Crystal record: MgHg3Zn2S6 (P3m1)

This crystal was modelled from MgCd3Zn2S6 (P3m1; itself made from ZnS by substitution) by replacing Cd by Hg.

How was it computed?
We optimised the atoms and lattice with plane-wave PBE in GPAW, keeping the symmetry. We then ran the hybrid HSE06 (VASP) and LDA (VASP) on the result. For comparison we relaxed it with the machine-learned potential PET-MAD-S 1.6.

Computing times, on virtual CPUs of a shared server
Method | k-points | One run
PBE (GPAW) | 10×10×2 | 2.7 min on 8 CPUs
LDA (VASP) | 10×10×2 | not given
HSE06 (VASP) | 5×5×1 | not given
PET-MAD-S 1.6 | n/a | under 1 s on 1 CPU
One run is the wall time to compute the 12-atom cell from scratch, at fixed geometry with those k-points, plus any analysis of its bands, orbitals and charges, which differs between methods.

Spin-orbit coupling is left out of the properties listed below, though the crystal holds Hg. The formation energy's elemental references include the S8 molecule.

Where are the atoms?
The crystal is trigonal (P3m1). Its primitive cell in extended XYZ format, in Å:
12
Lattice="3.5161 2.03 0 -3.5161 2.03 0 0 0 20.164" pbc="T T T"
Mg 0 0 9.793
S -1.172 2.03 19.445
S 1.172 2.03 9.002
S 1.172 2.03 15.848
S -1.172 2.03 5.947
S 0 0 12.251
S 0 0 2.903
Zn 1.172 2.03 6.652
Zn -1.172 2.03 3.592
Hg -1.172 2.03 16.886
Hg 1.172 2.03 13.294
Hg 0 0 0.329

Mg has 4 S at 2.46 to 2.47 Å; Zn has 4 S at 2.35 to 2.45 Å; Hg has 4 S at 2.55 to 2.57 Å.

What does the calculation predict?
Band gap (eV): PBE gives 0.28, HSE06 gives 1.08, LDA gives 0.05
Formation energy (eV/atom): PBE gives −0.574, PET-MAD-S 1.6 gives −0.702
Volume per atom (Å³): PBE gives 23.99, PET-MAD-S 1.6 gives 23.25
Bulk modulus (GPa): PET-MAD-S 1.6 gives 61

The PBE gap is so narrow that the bands may be crossed or inverted.

What is known of its stability?
At 0 K, PET-MAD-S 1.6 finds no imaginary vibration in a supercell of 48 atoms.